Computed properties of Cd2Hg3S2Se3 (Cm)

Cd2Hg3S2Se3 was modelled from Cd5S2Se3 (Cm; itself made from CdSe by substitution) by replacing 60% of the Cd by Hg in an ordered pattern.

Method
We optimised the atoms and lattice with plane-wave r2SCAN in VASP, keeping the symmetry. We then ran the hybrid HSE06 (VASP) on the result.

Computing times, on virtual CPUs of a shared Intel Xeon server
Method | k-points | One run
r2SCAN (VASP) | 6×6×6 | not given
r2SCAN (GPAW) | 6×6×6 | 16 min on 8 CPUs
CAM-B3LYP (VASP) | 3×3×3 | not given
HSE06 (VASP) | 3×3×3 | not given
One run is the wall time to compute the 10-atom cell from scratch, at fixed geometry with those k-points, plus any analysis of its bands, orbitals and charges, which differs between methods.

Spin-orbit coupling is left out of the properties listed below, though the crystal holds Hg. The formation energy's elemental references include the S8 molecule.

Structure
The crystal is monoclinic (Cm). Its primitive cell in JSON:
{"lattice_angstrom": [[0.0, -4.2964, 0.0], [-7.1138, 2.1482, 0.0068], [-1.9314, 2.1482, -9.1303]], "species": ["S", "S", "Se", "Se", "Se", "Cd", "Cd", "Hg", "Hg", "Hg"], "fractional": [[0.6042, 0.5569, 0.6514], [0.4008, 0.9508, 0.8509], [0.9995, 0.7496, 0.2493], [0.1935, 0.3464, 0.0406], [0.8023, 0.1467, 0.4579], [0.9912, 0.9914, 0.991], [0.5989, 0.7925, 0.4052], [0.2028, 0.6136, 0.792], [0.7957, 0.3912, 0.2001], [0.4112, 0.2109, 0.6115]]}

Properties
Property | Method and value
Band gap (eV) | r2SCAN gives 0.10, HSE06 gives 0.64
Formation energy (eV/atom) | r2SCAN gives −0.433
Volume per atom (Å³) | r2SCAN gives 27.91

The r2SCAN gap is so narrow that the bands may be crossed or inverted. CAM-B3LYP typically makes a semiconductor's gap 2.5 eV too wide. The hybrid CAM-B3LYP in the program VASP disagrees on the band gap, giving 3.20 eV.

Stability
At 0 K, the machine-learned potential PET-MAD-S 1.6 finds no imaginary vibration in a supercell of 80 atoms. Its r2SCAN energy of mixing from Cd5S2Se3 and Hg5S2Se3 in the Cm structure is +4 meV/atom.